Crystal record: Pd3AuCu (C2/c)

The starting structure is a calculated one from the Alexandria database (agm005730626).

The geometry is from r2SCAN (VASP, 500 eV cutoff) under symmetry constraints. Single-point runs followed with MS-PBEl (VASP). Values from PBEsol (GPAW) and the machine-learned potential SevenNet-0 follow a separate relaxation.

Computing times, on virtual CPUs of a shared Intel Xeon server
Method | k-points | One run
r2SCAN (VASP) | 8×8×8 | not given
PBEsol (GPAW) | 8×8×8 | 7 min on 8 CPUs
MS-PBEl (VASP) | 8×8×8 | not given
SevenNet-0 | n/a | under 1 s on 1 CPU
One run is the wall time to compute the 10-atom cell from scratch, at fixed geometry with those k-points, plus any analysis of its bands, orbitals and charges, which differs between methods.

MS-PBEl is a meta-GGA “made simple”, meant for molecules on metals. The density of states is a broadened average over interpolated bands, and can be 20% or more from the value at the Fermi level itself.

data_Pd3AuCu
_symmetry_space_group_name_H-M 'C2/c'
_symmetry_Int_Tables_number 15
_cell_length_a 4.806
_cell_length_b 13.756
_cell_length_c 4.811
_cell_angle_alpha 90
_cell_angle_beta 110.63
_cell_angle_gamma 90
loop_
_atom_site_label
_atom_site_fract_x
_atom_site_fract_y
_atom_site_fract_z
Cu1 0 0.1482 0.25
Pd1 0 0.0494 0.75
Pd2 0 0.2495 0.75
Pd3 0 0.5519 0.25
Au1 0 0.348 0.25

Method | Formation energy (eV/atom) | Volume per atom (Å³) | Bulk modulus (GPa) | Density of states at E_F (states/eV per atom)
r2SCAN | −0.085 | 14.88 | n/a | 0.96
PBEsol | −0.062 | 14.59 | n/a | 1.11
SevenNet-0 | −0.085 | 15.33 | 164 | n/a
MS-PBEl | n/a | n/a | n/a | 1.05

It has no band gap in r2SCAN, and the states at the Fermi level are mainly Pd d.

At 0 K, SevenNet-0 finds no imaginary vibration in a supercell of 80 atoms.